Trigonal Cd6BeTe7 from first principles

Cd6BeTe7 was modelled from Cd6ZnTe7 (R3m; itself made from CdTe by substitution) by replacing Zn by Be.

The geometry is from r2SCAN (VASP, 500 eV cutoff) under symmetry constraints. Values from PBEsol (Quantum ESPRESSO) and the machine-learned potential MACE-MPA-0 follow a separate relaxation.

Computing times, on virtual CPUs of a shared AMD EPYC server
Method | k-points | One run
r2SCAN (VASP) | 6×6×6 | not given
PBEsol (Quantum ESPRESSO) | 6×6×6 | 5.8 min on 16 CPUs
MACE-MPA-0 | n/a | under 1 s on 1 CPU
One run is the wall time to compute the 14-atom cell from scratch, at fixed geometry with those k-points, plus any analysis of its bands, orbitals and charges, which differs between methods.

Spin-orbit coupling is left out of the properties listed below, though the crystal holds Te.

The crystal is trigonal (R3m). Its primitive cell in extended XYZ format, in Å:
14
Lattice="-4.5497 0 0 2.2749 -3.9402 0 2.2749 1.3134 26.195" pbc="T T T"
Be 0 0 11.182
Cd 0 0 0.04
Cd 0 0 22.386
Cd 2.275 -1.313 18.537
Cd 0 -2.627 14.681
Cd -2.275 -1.313 7.738
Cd 0 -2.627 3.889
Te 0 -2.627 23.411
Te 0 0 19.561
Te 2.275 -1.313 15.712
Te 0 -2.627 11.845
Te 0 0 8.754
Te -2.275 -1.313 4.915
Te 0 -2.627 1.066

Be has 4 Te at 2.43 to 2.71 Å; Cd has 4 Te at 2.82 to 2.84 Å.

Band gap (eV): r2SCAN gives 1.27, PBEsol gives 0.76
Formation energy (eV/atom): r2SCAN gives −0.504, PBEsol gives −0.322, MACE-MPA-0 gives −0.423
Volume per atom (Å³): r2SCAN gives 33.54, PBEsol gives 32.62, MACE-MPA-0 gives 34.66
Bulk modulus (GPa): MACE-MPA-0 gives 36

In r2SCAN the gap is direct; the valence edge is mainly Te p; the conduction edge is mainly Cd s and Te s.

At 0 K, MACE-MPA-0 finds no imaginary vibration in a supercell of 56 atoms.